Computed properties of Pb2SnGeF8 (P4mm)

Pb2SnGeF8 was built from Ba2SnGeF8 (P4mm; itself made from BaSnF4 by substitution) by replacing Ba by Ca, then replacing Ca by Pb.

The geometry is from r2SCAN+rVV10 (our DFT code, 500 eV cutoff) under symmetry constraints. Single-point runs followed with the hybrid HSE06@PBE (GPAW).

Computing times, on virtual CPUs of a shared Intel Xeon (Granite Rapids) server
Method | k-points | One run
r2SCAN+rVV10 (our DFT code) | 6×6×3 | 65 s on 1 CPU
r2SCAN+rVV10 (VASP) | 6×6×3 | not given
mBJ (VASP) | 6×6×3 | not given
HSE06@PBE (GPAW) | 3×3×2 | not given
One run is the wall time to compute the 12-atom cell from scratch, at fixed geometry with those k-points, plus any analysis of its bands, orbitals and charges, which differs between methods.

A machine-learned potential finds that this structure, once disturbed, distorts and gains at least 32 meV per atom. Spin-orbit coupling is left out of the properties listed below, though the crystal holds Pb.

Property | Method and value
Band gap (eV) | r2SCAN+rVV10 gives 3.85, HSE06@PBE gives 4.37
Formation energy (eV/atom) | r2SCAN+rVV10 gives −2.466
Volume per atom (Å³) | r2SCAN+rVV10 gives 15.05
Harmonic-mean hole mass (m_e) | r2SCAN+rVV10 gives 2.99

In r2SCAN+rVV10 the valence edge is mainly Sn s and F p; the conduction edge is mainly Ge p, Sn p and F p.

At 0 K, rVV10 in our DFT code finds it unstable, with imaginary vibration at the zone centre (down to 150i cm⁻¹).

The crystal is tetragonal (P4mm). Its primitive cell in JSON:
{"lattice_angstrom": [[4.2004, 0.0, 0.0], [0.0, 4.2004, 0.0], [0.0, 0.0, 10.2333]], "species": ["F", "F", "F", "F", "F", "F", "F", "F", "Ge", "Sn", "Pb", "Pb"], "fractional": [[0.0, 0.5, 0.8149], [0.5, 0.0, 0.8149], [0.5, 0.0, 0.1822], [0.0, 0.5, 0.1822], [0.0, 0.5, 0.4963], [0.5, 0.0, 0.4963], [0.0, 0.0, 0.3172], [0.5, 0.5, 0.6776], [0.0, 0.0, 0.1356], [0.5, 0.5, 0.8852], [0.0, 0.0, 0.6313], [0.5, 0.5, 0.3664]]}